In2Al2Se3S (Cm)

In2Al2Se3S was modelled from InAlS2 (C2/m) by replacing 75% of the S by Se in an ordered pattern.

How was it computed?
VASP relaxed the cell in r2SCAN, with PBE PAW potentials (Al, S, Se, In_d), a 450 eV cutoff, Gaussian smearing of 0.1 eV. A copy was also relaxed with PBEsol (VASP) and the machine-learned potential SevenNet-0.

Computing times, on virtual CPUs of a shared Intel Xeon server
Method | k-points | One run
r2SCAN (VASP) | 7×7×6 | not given
r2SCAN (GPAW) | 7×7×6 | 4.9 min on 8 CPUs
PBEsol (VASP) | 7×7×6 | not given
MGGAC (VASP) | 7×7×6 | not given
HSE06 (VASP) | 6×6×6 | not given
SevenNet-0 | n/a | under 1 s on 1 CPU
One run is the wall time to compute the 8-atom cell from scratch, at fixed geometry with those k-points, plus any analysis of its bands, orbitals and charges, which differs between methods. HSE06 (VASP) takes its exact exchange from every second k-point along each axis.

A machine-learned potential finds that this structure, once disturbed, distorts and gains at least 14 meV per atom. The formation energy's elemental references include the S8 molecule.

Where are the atoms?
Monoclinic, Cm (No. 8), with a = 11.015 Å, b = 5.922 Å, c = 7.009 Å, β = 93.9°
Al 4b (0.0032, 0.256, 0.002)
Se 2a (0.9914, 0, 0.263), 2a (0.0121, 0, 0.739), 2a (0.3328, 0, 0.956)
S 2a (0.6576, 0, 0.050)
In 2a (0.7651, 0, 0.436), 2a (0.2346, 0, 0.553)

Al has 1 S at 2.24 and 3 Se at 2.37 to 2.39 Å.

What does the calculation predict?
Formation energy (eV/atom): r2SCAN gives −0.825, PBEsol gives −0.640, SevenNet-0 gives −0.712
Volume per atom (Å³): r2SCAN gives 28.51, PBEsol gives 27.61, SevenNet-0 gives 30.68

It has no band gap in r2SCAN. It has none in HSE06 either.

What is known of its stability?
At 0 K, SevenNet-0 finds almost no stiffness against one strain.